Relaxed structures: Ge2Si7C

Films of Ge2Si7C with (11-20) faces were cut to different thicknesses. Each has the bulk's composition, and bare surfaces. Indices refer to the conventional cell of the ordered crystal (R3m). The in-plane lattice was held at the bulk's, and all atoms relaxed.

Ge2Si7C (R3m), relaxed in r2SCAN (VASP):
{"group": "R3m", "cell": {"a": 3.744, "c": 45.998}, "sites": [["C", "3a", 0, 0, 0.6511], ["Ge", "3a", 0, 0, 0.0452], ["Ge", "3a", 0, 0, 0.5001], ["Si", "3a", 0, 0, 0.097], ["Si", "3a", 0, 0, 0.2546], ["Si", "3a", 0, 0, 0.3055], ["Si", "3a", 0, 0, 0.4481], ["Si", "3a", 0, 0, 0.6924], ["Si", "3a", 0, 0, 0.8525], ["Si", "3a", 0, 0, 0.9034]]}

Ge2Si7C (R3m), relaxed in PBEsol (VASP):
{"group": "R3m", "cell": {"a": 3.733, "c": 46.023}, "sites": [["C", "3a", 0, 0, 0.3492], ["Ge", "3a", 0, 0, 0.4999], ["Ge", "3a", 0, 0, 0.9549], ["Si", "3a", 0, 0, 0.0964], ["Si", "3a", 0, 0, 0.1473], ["Si", "3a", 0, 0, 0.3079], ["Si", "3a", 0, 0, 0.5518], ["Si", "3a", 0, 0, 0.6942], ["Si", "3a", 0, 0, 0.7451], ["Si", "3a", 0, 0, 0.9032]]}

The (11-20) surface of Ge2Si7C (R3m), 3.7 Å film, relaxed in r2SCAN (VASP):
20
Lattice="15.4849 -0.0069 0 -0.9023 6.4214 0 0 0 14.8668" pbc="T T F"
Ge 7.339 5.903 5.717
Ge 1.859 3.135 6.24
Si 10.851 5.571 6.419
Si 5.096 5.425 6.554
Si 9.91 3.479 6.909
Si 8.561 1.605 6.993
Si 4.033 3.546 7.259
Si 13.021 5.775 7.342
C 14.555 1.085 7.44
Si 0.882 1.362 7.447
C 14.104 4.295 7.427
Si 0.431 4.572 7.419
Si 13.472 2.565 7.525
Si 4.484 0.336 7.608
Si 8.11 4.816 7.874
Si 10.362 0.268 7.958
Si 5.547 2.214 8.313
Si 11.302 2.36 8.447
Ge 1.408 6.346 8.627
Ge 7.79 2.692 9.149

The (11-20) surface of Ge2Si7C (R3m), 3.7 Å film, relaxed in PBEsol (VASP):
20
Lattice="15.4916 0.0001 0 -0.8998 6.4036 0 0 0 14.8668" pbc="T T F"
Ge 7.46 5.887 5.663
Ge 1.91 3.125 6.236
Si 10.795 5.572 6.438
Si 5.226 5.355 6.555
Si 8.406 1.647 6.933
Si 9.79 3.513 6.958
Si 4.114 3.496 7.285
Si 13.005 5.774 7.344
C 14.558 1.097 7.446
Si 0.893 1.355 7.446
C 14.108 4.299 7.421
Si 0.443 4.557 7.421
Si 13.455 2.572 7.523
Si 4.564 0.294 7.582
Si 10.24 0.312 7.908
Si 7.956 4.849 7.933
Si 5.675 2.153 8.312
Si 11.244 2.37 8.428
Ge 1.46 6.327 8.631
Ge 7.91 2.686 9.204

The (11-20) surface of Ge2Si7C (R3m), 5.6 Å film, relaxed in r2SCAN (VASP):
30
Lattice="15.4849 -0.0069 0 -0.9023 6.4214 0 0 0 16.7336" pbc="T T F"
Si 8.248 2.491 6.071
Ge 1.472 3.577 6.065
Si 11.166 5.002 6.091
Si 4.611 5.979 6.203
Ge 7.776 0.238 6.771
Si 10.428 2.924 6.897
Si 1.035 1.413 7.049
Si 3.745 3.929 6.977
Si 13.233 5.328 7.132
C 14.797 0.725 7.555
Si 4.741 0.17 8.367
Si 11.499 1.497 8.367
Si 13.703 2.098 8.367
Si 5.017 2.552 8.367
Ge 7.419 2.935 8.367
Si 0.588 4.068 8.367
C 14.133 4.072 8.367
Si 8.048 5.324 8.367
Si 10.478 5.522 8.367
Ge 1.479 6.364 8.367
C 14.797 0.725 9.178
Si 13.233 5.328 9.602
Si 1.035 1.413 9.684
Si 10.428 2.924 9.837
Si 3.745 3.929 9.756
Ge 7.776 0.238 9.963
Si 4.611 5.979 10.531
Si 11.166 5.002 10.643
Si 8.248 2.491 10.663
Ge 1.472 3.577 10.669

The (11-20) surface of Ge2Si7C (R3m), 5.6 Å film, relaxed in PBEsol (VASP):
30
Lattice="15.4916 0.0001 0 -0.8998 6.4036 0 0 0 16.7336" pbc="T T F"
Si 8.255 2.52 6.08
Ge 1.484 3.635 6.053
Si 11.178 4.988 6.074
Si 4.613 6.009 6.16
Ge 7.774 0.267 6.825
Si 10.428 2.935 6.963
Si 3.746 3.969 7.015
Si 1.043 1.464 7.074
Si 13.244 5.315 7.134
C 14.826 0.719 7.569
Si 4.76 0.082 8.367
Si 11.504 1.428 8.367
Si 13.701 2.092 8.367
Si 4.977 2.492 8.367
Ge 7.38 2.879 8.367
Si 0.575 4 8.367
C 14.131 4.044 8.367
Si 8.071 5.269 8.367
Si 10.505 5.425 8.367
Ge 1.484 6.306 8.367
C 14.826 0.719 9.165
Si 13.244 5.315 9.6
Si 1.043 1.464 9.66
Si 3.746 3.969 9.719
Si 10.428 2.935 9.77
Ge 7.774 0.267 9.909
Si 4.613 6.009 10.574
Si 8.255 2.52 10.653
Ge 1.484 3.635 10.68
Si 11.178 4.988 10.659

The (11-20) surface of Ge2Si7C (R3m), 7.5 Å film, relaxed in r2SCAN (VASP):
40
Lattice="15.4849 -0.0069 0 -0.9023 6.4214 0 0 0 18.6003" pbc="T T F"
Ge 1.477 3.381 5.804
Ge 7.035 6.274 5.815
Si 11.343 5.276 6.397
Si 3.813 3.699 6.457
Si 8.409 2.091 6.695
Si 4.816 5.761 6.718
Si 10.41 3.197 6.802
Si 0.893 1.341 7.029
C 14.727 0.803 7.488
C 14.389 3.924 7.833
Si 13.322 5.423 7.757
Si 13.735 2.218 8.133
Si 0.732 4.059 8.073
Si 7.695 5.665 8.126
Si 10.043 5.929 8.246
Si 4.501 0.468 8.344
Si 4.928 2.769 8.261
Si 11.407 1.82 8.352
Ge 7.258 3.298 8.392
Ge 1.282 6.378 8.437
Ge 7.709 0.088 10.208
Ge 1.734 3.167 10.163
Si 10.956 5.031 10.249
Si 4.05 3.679 10.256
Si 4.477 5.979 10.339
Si 10.494 2.719 10.354
Si 1.184 0.848 10.527
Si 8.147 2.454 10.474
Si 13.284 5.429 10.467
C 14.84 0.714 10.767
Si 13.773 2.213 10.844
C 14.276 4.013 11.113
Si 0.442 4.552 11.571
Si 9.959 6.407 11.798
Si 5.267 2.551 11.883
Si 7.958 5.301 11.905
Si 4.264 0.488 12.144
Si 11.794 2.065 12.204
Ge 1.928 0.17 12.796
Ge 7.486 3.063 12.785

The (11-20) surface of Ge2Si7C (R3m), 7.5 Å film, relaxed in PBEsol (VASP):
40
Lattice="15.4916 0.0001 0 -0.8998 6.4036 0 0 0 18.6003" pbc="T T F"
Ge 7.088 6.231 5.742
Ge 1.323 3.616 5.966
Si 11.249 5.112 6.1
Si 3.653 3.848 6.694
Si 4.873 5.798 6.69
Si 8.512 1.94 6.852
Si 10.558 3.017 6.918
Si 0.858 1.441 6.961
C 14.695 0.785 7.292
Si 13.239 5.404 7.359
Si 7.768 5.678 8.073
Si 10.168 5.72 8.145
Si 4.536 0.489 8.326
Si 4.968 2.784 8.273
Si 0.604 4.244 8.26
Ge 2.186 0.125 8.37
Ge 7.312 3.305 8.411
C 14.192 4.102 8.388
Si 11.551 1.622 8.482
Si 13.881 1.979 8.499
Si 11.101 4.824 10.119
Si 13.431 5.181 10.101
Ge 7.762 0.103 10.189
C 14.642 0.9 10.213
Ge 1.736 3.327 10.231
Si 1.054 1.043 10.34
Si 4.086 3.69 10.275
Si 4.518 5.985 10.327
Si 8.218 2.476 10.527
Si 10.618 2.518 10.456
Si 13.689 2.202 11.241
C 14.245 3.987 11.308
Si 0.408 4.643 11.639
Si 8.062 5.142 11.748
Si 10.108 6.219 11.683
Si 4.103 0.646 11.906
Si 5.323 2.596 11.91
Si 11.699 1.91 12.501
Ge 1.773 0.414 12.634
Ge 7.538 3.029 12.858
